Triclinic Al5GaN5As from first principles

Al5GaN5As was built from Ga6P5As (C2; itself made from GaP by substitution) by replacing 83.3% of the Ga by Al in an ordered pattern, then replacing P by N.

Our DFT code relaxed the cell in HSE06, with our DFT code's soft PAW datasets, plane waves to 420 eV, Gaussian smearing of 0.02 eV. A copy was also relaxed with r2SCAN (our DFT code) and r2SCAN+D4+SOC (our DFT code).

Computing times, on virtual CPUs of a shared AMD EPYC server
Method | k-points | One run
HSE06 (our DFT code) | 5×5×4 | 1.7 min on 2 CPUs
r2SCAN (our DFT code) | 5×5×4 | 77 s on 1 CPU
r2SCAN+D4+SOC (our DFT code) | 5×5×4 | 2.5 min on 1 CPU
RS-DDH+SOC (our DFT code) | 3×3×2 | 2.5 min on 2 CPUs
One run is the wall time to compute the 12-atom cell from scratch, at fixed geometry with those k-points, plus any analysis of its bands, orbitals and charges, which differs between methods. One run of RS-DDH+SOC (our DFT code) leaves out the run for its permittivity.

The crystal is triclinic (P1). Its primitive cell in extended XYZ format, in Å:
12
Lattice="5.098 -2.3069 0.0242 5.0961 2.3026 0.0221 -2.011 -0.002 6.184" pbc="T T T"
N 1.044 0.391 1.981
N 0.043 0.337 5.238
N 5.137 0.311 0.039
N 8.101 0.401 1.011
N 7.148 0.414 4.213
Al 0.765 -0.549 3.697
Al 6.639 1.494 0.524
Al 4.608 -0.95 1.383
Al 7.408 -0.551 2.522
Al 3.582 -0.951 4.852
Ga 1.542 1.49 5.715
As 4.086 0.431 3.114

Band gap (eV): HSE06 gives 1.81, r2SCAN gives 1.37, r2SCAN+D4+SOC gives 1.38
Formation energy (eV/atom): HSE06 gives −0.967, r2SCAN gives −1.069, r2SCAN+D4+SOC gives −1.113
Volume per atom (Å³): HSE06 gives 12.13, r2SCAN gives 12.16, r2SCAN+D4+SOC gives 12.06
Harmonic-mean electron mass (m_e): HSE06 gives 0.267, r2SCAN gives 0.264, r2SCAN+D4+SOC gives 0.268

In HSE06 the gap is indirect. PBEsol in our DFT code disagrees on the band gap, giving 0.78 eV. Local-orbital PBEsol in the program SIESTA disagrees on the band gap, giving 0.80 eV.

At 0 K, PBEsol in our DFT code finds no imaginary vibration at the zone centre.